Relaxed structures: BaPbHf2O6

In BaPbHf2O6, one Pb atom in 4 was replaced by Cu, Ga or Sn. All runs used one cell of 40 atoms, in which the atoms and the lattice relaxed.

BaPbHf2O6 (Amm2), relaxed in r2SCAN+rVV10:
{"group": "Amm2", "cell": {"a": 8.284, "b": 5.855, "c": 5.905}, "sites": [["Ba", "2b", 0.5, 0, 0.9998], ["Hf", "4c", 0.2492, 0, 0.4979], ["O", "2a", 0, 0, 0.5341], ["O", "2b", 0.5, 0, 0.5077], ["O", "8f", 0.2503, 0.2421, 0.7659], ["Pb", "2a", 0, 0, 0.9392]]}

Cu substituting for Pb in BaPbHf2O6 (Amm2), 1 in 4, spin-polarized, relaxed in HSE06:
{"group": "Fmm2", "cell": {"a": 11.637, "b": 16.403, "c": 11.837}, "sites": [["Ba", "8b", 0.25, 0.25, 0.2472], ["Ba", "8c", 0, 0.2496, 0.9975], ["Cu", "4a", 0, 0, 0.0884], ["Hf", "8c", 0, 0.1235, 0.7501], ["Hf", "8c", 0, 0.1236, 0.2557], ["Hf", "16e", 0.2469, 0.1213, 0.9937], ["O", "4a", 0, 0, 0.2901], ["O", "4a", 0, 0, 0.7568], ["O", "8b", 0.25, 0.25, 0.0213], ["O", "8c", 0, 0.247, 0.2204], ["O", "8d", 0.2306, 0, 0.4628], ["O", "16e", 0.1159, 0.0931, 0.1156], ["O", "16e", 0.1264, 0.1397, 0.8691], ["O", "16e", 0.1271, 0.1406, 0.3699], ["O", "16e", 0.1292, 0.1145, 0.6229], ["Pb", "4a", 0, 0, 0.5074], ["Pb", "8d", 0.2435, 0, 0.7412]]}

Cu substituting for Pb in BaPbHf2O6 (Amm2), 1 in 4, spin-polarized, relaxed in PBEsol:
{"group": "Fmm2", "cell": {"a": 11.583, "b": 16.323, "c": 11.803}, "sites": [["Ba", "8b", 0.25, 0.25, 0.2467], ["Ba", "8c", 0, 0.2498, 0.9975], ["Cu", "4a", 0, 0, 0.0891], ["Hf", "8c", 0, 0.1232, 0.2556], ["Hf", "8c", 0, 0.1238, 0.7501], ["Hf", "16e", 0.2468, 0.1214, 0.9934], ["O", "4a", 0, 0, 0.2945], ["O", "4a", 0, 0, 0.758], ["O", "8b", 0.25, 0.25, 0.022], ["O", "8c", 0, 0.2467, 0.219], ["O", "8d", 0.2292, 0, 0.4612], ["O", "16e", 0.116, 0.0927, 0.1154], ["O", "16e", 0.1261, 0.141, 0.8694], ["O", "16e", 0.1274, 0.1417, 0.3696], ["O", "16e", 0.1296, 0.1151, 0.6232], ["Pb", "4a", 0, 0, 0.5078], ["Pb", "8d", 0.2433, 0, 0.741]]}

Cu substituting for Pb in BaPbHf2O6 (Amm2), 1 in 4, spin-polarized, relaxed in r2SCAN:
{"group": "Fmm2", "cell": {"a": 11.641, "b": 16.403, "c": 11.843}, "sites": [["Ba", "8b", 0.25, 0.25, 0.2468], ["Ba", "8c", 0, 0.2494, 0.9977], ["Cu", "4a", 0, 0, 0.0879], ["Hf", "8c", 0, 0.1232, 0.2557], ["Hf", "8c", 0, 0.1234, 0.75], ["Hf", "16e", 0.2469, 0.1212, 0.9938], ["O", "4a", 0, 0, 0.2914], ["O", "4a", 0, 0, 0.7565], ["O", "8b", 0.25, 0.25, 0.0201], ["O", "8c", 0, 0.2469, 0.2214], ["O", "8d", 0.2303, 0, 0.4626], ["O", "16e", 0.1158, 0.0934, 0.1154], ["O", "16e", 0.1264, 0.139, 0.869], ["O", "16e", 0.1273, 0.1401, 0.3697], ["O", "16e", 0.1292, 0.1153, 0.6228], ["Pb", "4a", 0, 0, 0.5067], ["Pb", "8d", 0.2431, 0, 0.743]]}

Cu substituting for Pb in BaPbHf2O6 (Amm2), 1 in 4, spin-polarized, relaxed in r2SCAN+rVV10:
{"group": "Fmm2", "cell": {"a": 11.603, "b": 16.353, "c": 11.807}, "sites": [["Ba", "8b", 0.25, 0.25, 0.2469], ["Ba", "8c", 0, 0.2496, 0.9975], ["Cu", "4a", 0, 0, 0.0867], ["Hf", "8c", 0, 0.1232, 0.2553], ["Hf", "8c", 0, 0.1235, 0.75], ["Hf", "16e", 0.2468, 0.1212, 0.9941], ["O", "4a", 0, 0, 0.292], ["O", "4a", 0, 0, 0.7578], ["O", "8b", 0.25, 0.25, 0.0203], ["O", "8c", 0, 0.2469, 0.2211], ["O", "8d", 0.2301, 0, 0.4618], ["O", "16e", 0.1157, 0.0933, 0.1151], ["O", "16e", 0.1265, 0.1393, 0.869], ["O", "16e", 0.1274, 0.1402, 0.3695], ["O", "16e", 0.1291, 0.1152, 0.6228], ["Pb", "4a", 0, 0, 0.5063], ["Pb", "8d", 0.2431, 0, 0.7445]]}

Ga substituting for Pb in BaPbHf2O6 (Amm2), 1 in 4, spin-polarized, relaxed in HSE06:
40
Lattice="0 5.8962 5.9192 0 -5.896 5.9189 8.2878 5.8961 0.0001" pbc="T T T"
O 1.858 1.349 1.277
O 5.993 4.343 1.51
O 8.282 5.954 2.659
O 4.12 0.169 2.872
Hf 2.06 -0.065 2.955
Ba 4.122 2.914 2.972
Hf 6.216 5.831 2.955
Pb 8.282 8.66 3.387
O 6.235 1.604 4.224
O 1.956 1.565 4.261
O 6.32 7.461 4.261
O 2.168 -1.423 4.448
O 2.244 4.426 4.415
O 6.109 4.473 4.449
O 8.282 8.769 5.746
O 8.282 2.773 5.766
Hf 2.081 -2.896 5.895
Ba 4.146 0.024 5.933
O 4.151 2.757 5.888
Hf 2.07 3.007 5.948
Hf 6.195 3 5.895
Ba 4.131 5.921 5.933
O 4.125 8.653 5.888
Hf 6.206 8.904 5.948
Pb 8.282 6.184 6.241
Ga 8.282 0.766 6.656
O 6.418 1.349 7.196
O 1.97 1.356 7.216
O 6.307 7.252 7.216
O 2.192 -1.518 7.385
O 2.283 4.343 7.43
O 6.084 4.378 7.385
O 8.282 5.97 8.694
O 4.157 0.169 8.791
Hf 2.079 -0.049 8.892
Ba 4.154 2.914 8.891
Hf 6.197 5.847 8.892
Pb 8.282 8.46 9.202
O 2.042 1.604 10.143
O 6.033 4.426 10.334

Ga substituting for Pb in BaPbHf2O6 (Amm2), 1 in 4, spin-polarized, relaxed in PBEsol:
40
Lattice="0 5.8712 5.8881 0 -5.875 5.8919 8.2546 5.8731 -0.0019" pbc="T T T"
O 1.862 1.335 1.269
O 5.952 4.322 1.51
O 8.249 5.889 2.64
Hf 2.053 -0.061 2.946
O 4.104 0.186 2.856
Hf 6.19 5.812 2.944
Ba 4.105 2.903 2.962
Pb 8.249 8.662 3.34
O 1.942 1.563 4.241
O 6.21 1.604 4.201
O 6.301 7.436 4.239
O 2.171 -1.413 4.437
O 2.247 4.41 4.399
O 6.072 4.461 4.435
O 8.249 2.783 5.738
O 8.249 8.756 5.728
Hf 2.074 -2.89 5.869
Ba 4.129 0.02 5.912
O 4.133 2.725 5.853
Hf 2.06 2.991 5.92
Hf 6.169 2.984 5.868
Ba 4.114 5.893 5.91
O 4.11 8.598 5.851
Hf 6.183 8.864 5.919
Pb 8.249 6.142 6.171
Ga 8.249 0.74 6.603
O 1.962 1.341 7.18
O 6.381 1.333 7.159
O 6.281 7.214 7.178
O 2.199 -1.52 7.359
O 2.291 4.32 7.4
O 6.044 4.353 7.357
O 4.14 0.184 8.746
O 8.249 5.912 8.652
Hf 6.175 5.826 8.849
Hf 2.068 -0.047 8.851
Ba 4.138 2.901 8.852
Pb 8.249 8.45 9.122
O 2.034 1.603 10.091
O 5.996 4.408 10.289

Ga substituting for Pb in BaPbHf2O6 (Amm2), 1 in 4, spin-polarized, relaxed in r2SCAN:
40
Lattice="0 5.8948 5.917 0 -5.8953 5.9175 8.2878 5.895 -0.0003" pbc="T T T"
O 1.868 1.349 1.281
O 6.003 4.342 1.511
O 8.282 5.95 2.652
O 4.12 0.152 2.879
Hf 2.056 -0.063 2.957
Ba 4.12 2.914 2.966
Hf 6.22 5.832 2.956
Pb 8.282 8.691 3.374
O 6.23 1.601 4.227
O 1.96 1.559 4.267
O 6.316 7.454 4.267
O 2.143 -1.426 4.447
O 2.224 4.421 4.411
O 6.133 4.469 4.446
O 8.282 2.764 5.772
O 8.282 8.766 5.753
Hf 2.079 -2.898 5.895
Ba 4.147 0.023 5.925
O 4.152 2.772 5.884
Hf 2.065 3.005 5.949
Hf 6.198 2.997 5.895
Ba 4.129 5.918 5.925
O 4.125 8.667 5.883
Hf 6.211 8.9 5.949
Pb 8.282 6.167 6.219
Ga 8.282 0.758 6.648
O 6.408 1.349 7.198
O 1.98 1.357 7.219
O 6.297 7.252 7.219
O 2.179 -1.518 7.382
O 2.273 4.342 7.428
O 6.098 4.377 7.382
O 8.282 5.965 8.691
O 4.157 0.152 8.796
Hf 2.073 -0.046 8.891
Ba 4.157 2.914 8.883
Hf 6.203 5.849 8.89
Pb 8.282 8.481 9.185
O 2.047 1.601 10.145
O 6.052 4.421 10.328

Ga substituting for Pb in BaPbHf2O6 (Amm2), 1 in 4, spin-polarized, relaxed in r2SCAN+rVV10:
40
Lattice="0 5.874 5.8931 0 -5.8765 5.8955 8.2655 5.8752 -0.0012" pbc="T T T"
O 1.865 1.335 1.272
O 5.986 4.322 1.514
O 8.26 5.919 2.634
Hf 2.049 -0.059 2.946
O 4.109 0.153 2.872
Hf 6.205 5.816 2.944
Ba 4.107 2.907 2.954
Pb 8.26 8.683 3.346
O 1.95 1.56 4.249
O 6.215 1.604 4.207
O 6.304 7.435 4.248
O 2.13 -1.415 4.439
O 2.216 4.409 4.399
O 6.124 4.46 4.438
O 8.26 8.741 5.732
O 8.26 2.748 5.754
Hf 2.072 -2.893 5.873
Ba 4.135 0.019 5.902
O 4.14 2.76 5.86
Hf 2.057 2.992 5.925
Hf 6.182 2.983 5.872
Ba 4.119 5.894 5.901
O 4.114 8.635 5.859
Hf 6.197 8.867 5.924
Pb 8.26 6.13 6.178
Ga 8.26 0.741 6.608
O 1.972 1.344 7.189
O 6.389 1.334 7.166
O 6.282 7.22 7.188
O 2.17 -1.519 7.362
O 2.268 4.321 7.408
O 6.084 4.356 7.361
O 8.26 5.939 8.657
O 4.145 0.152 8.766
Ba 4.147 2.906 8.848
Hf 2.065 -0.043 8.857
Hf 6.189 5.832 8.856
Pb 8.26 8.471 9.13
O 2.039 1.603 10.101
O 6.038 4.408 10.293

Sn substituting for Pb in BaPbHf2O6 (Amm2), 1 in 4, relaxed in HSE06:
40
Lattice="0 5.8971 5.9206 0 -5.8957 5.9192 8.302 5.8964 0.0007" pbc="T T T"
Sn 8.3 6.323 0.466
O 1.921 1.358 1.285
O 6.055 4.371 1.49
O 8.3 5.955 2.698
O 4.14 0.162 2.88
Hf 2.081 -0.048 2.965
Ba 4.145 2.925 2.97
Hf 6.216 5.848 2.965
Pb 8.3 8.607 3.331
O 6.267 1.6 4.24
O 1.981 1.575 4.258
O 6.316 7.472 4.259
O 2.193 -1.424 4.441
O 2.244 4.437 4.413
O 6.104 4.472 4.442
O 8.3 2.827 5.73
O 8.3 8.75 5.73
Hf 2.083 -2.893 5.909
Ba 4.151 0.032 5.935
O 4.156 2.783 5.881
Hf 2.077 3.007 5.932
Hf 6.214 3.004 5.91
Ba 4.146 5.928 5.936
O 4.142 8.679 5.882
Hf 6.22 8.904 5.932
Pb 8.3 6.196 6.248
O 1.989 1.367 7.217
O 6.376 1.358 7.205
O 6.308 7.263 7.218
O 2.196 -1.51 7.388
O 2.243 4.372 7.41
O 6.102 4.386 7.389
O 8.3 5.98 8.681
O 4.158 0.163 8.8
Hf 2.08 -0.042 8.888
Ba 4.152 2.926 8.89
Hf 6.218 5.855 8.888
Pb 8.3 8.515 9.206
O 2.03 1.6 10.16
O 6.054 4.438 10.333

Sn substituting for Pb in BaPbHf2O6 (Amm2), 1 in 4, relaxed in PBEsol:
40
Lattice="0 5.8734 5.8918 0 -5.8716 5.89 8.2658 5.8725 0.0009" pbc="T T T"
Sn 8.263 6.268 0.432
O 1.913 1.347 1.281
O 6.018 4.351 1.489
O 8.263 5.894 2.694
O 4.122 0.182 2.858
Hf 2.071 -0.043 2.954
Ba 4.128 2.916 2.961
Hf 6.19 5.829 2.955
Pb 8.263 8.594 3.279
O 1.97 1.577 4.239
O 6.242 1.599 4.221
O 6.291 7.449 4.24
O 2.202 -1.413 4.428
O 2.25 4.426 4.401
O 6.059 4.459 4.429
O 8.263 2.843 5.701
O 8.263 8.743 5.708
Hf 2.073 -2.884 5.883
Ba 4.133 0.03 5.913
O 4.136 2.751 5.851
Hf 2.066 2.992 5.904
Hf 6.188 2.988 5.884
Ba 4.128 5.903 5.914
O 4.125 8.623 5.852
Hf 6.195 8.865 5.905
Pb 8.263 6.151 6.187
O 6.348 1.348 7.172
O 1.976 1.356 7.183
O 6.285 7.229 7.184
O 2.2 -1.509 7.361
O 2.243 4.352 7.38
O 6.061 4.363 7.362
O 8.263 5.924 8.646
O 4.139 0.183 8.749
Hf 2.068 -0.037 8.847
Hf 6.193 5.835 8.848
Ba 4.133 2.916 8.851
Pb 8.263 8.507 9.129
O 2.019 1.6 10.112
O 6.011 4.427 10.292

Sn substituting for Pb in BaPbHf2O6 (Amm2), 1 in 4, relaxed in r2SCAN:
40
Lattice="0 5.8965 5.9202 0 -5.8949 5.9186 8.3023 5.8957 0.0008" pbc="T T T"
Sn 8.3 6.323 0.46
O 1.93 1.36 1.29
O 6.066 4.37 1.491
O 8.3 5.955 2.697
O 4.14 0.144 2.885
Hf 2.077 -0.046 2.966
Ba 4.143 2.926 2.963
Hf 6.22 5.85 2.967
Pb 8.3 2.638 3.271
Pb 8.3 8.632 3.322
O 6.26 1.597 4.244
O 1.987 1.57 4.265
O 6.31 7.466 4.266
O 2.171 -1.427 4.44
O 2.227 4.432 4.409
O 6.126 4.469 4.44
O 8.3 2.815 5.737
O 8.3 8.746 5.738
Hf 2.082 -2.893 5.909
Ba 4.152 0.031 5.927
O 4.156 2.8 5.881
Hf 2.073 3.006 5.934
Hf 6.216 3.003 5.91
Ba 4.146 5.927 5.928
O 4.141 8.696 5.881
Hf 6.225 8.902 5.935
Pb 8.3 6.179 6.232
O 1.999 1.37 7.222
O 6.367 1.361 7.209
O 6.299 7.265 7.223
O 2.18 -1.508 7.385
O 2.231 4.371 7.41
O 6.117 4.388 7.386
O 8.3 5.979 8.682
O 4.158 0.145 8.804
Hf 2.075 -0.039 8.889
Ba 4.154 2.926 8.882
Hf 6.222 5.857 8.889
O 2.038 1.597 10.164
O 6.071 4.433 10.328

Sn substituting for Pb in BaPbHf2O6 (Amm2), 1 in 4, relaxed in r2SCAN+rVV10:
40
Lattice="0 5.877 5.8976 0 -5.8756 5.8962 8.2785 5.8763 0.0007" pbc="T T T"
Sn 8.276 6.286 0.447
O 1.92 1.349 1.284
O 6.05 4.351 1.493
O 8.276 5.922 2.686
O 4.128 0.147 2.874
Hf 2.069 -0.042 2.956
Ba 4.131 2.919 2.951
Hf 6.204 5.834 2.957
Pb 8.276 2.649 3.242
Pb 8.276 8.624 3.294
O 1.978 1.571 4.248
O 6.244 1.599 4.227
O 6.295 7.448 4.249
O 2.163 -1.417 4.431
O 2.221 4.421 4.398
O 6.111 4.46 4.432
O 8.276 2.81 5.715
O 8.276 8.721 5.717
Hf 2.073 -2.887 5.887
Ba 4.14 0.028 5.904
O 4.144 2.787 5.861
Hf 2.064 2.993 5.911
Hf 6.2 2.99 5.888
Ba 4.134 5.904 5.905
O 4.129 8.663 5.862
Hf 6.21 8.87 5.912
Pb 8.276 6.141 6.193
O 6.354 1.349 7.18
O 1.99 1.359 7.193
O 6.284 7.235 7.194
O 2.171 -1.508 7.365
O 2.224 4.352 7.389
O 6.103 4.368 7.366
O 8.276 5.952 8.649
O 4.146 0.148 8.771
Ba 4.143 2.92 8.848
Hf 2.066 -0.035 8.856
Hf 6.207 5.841 8.856
O 2.03 1.599 10.123
O 6.052 4.421 10.295
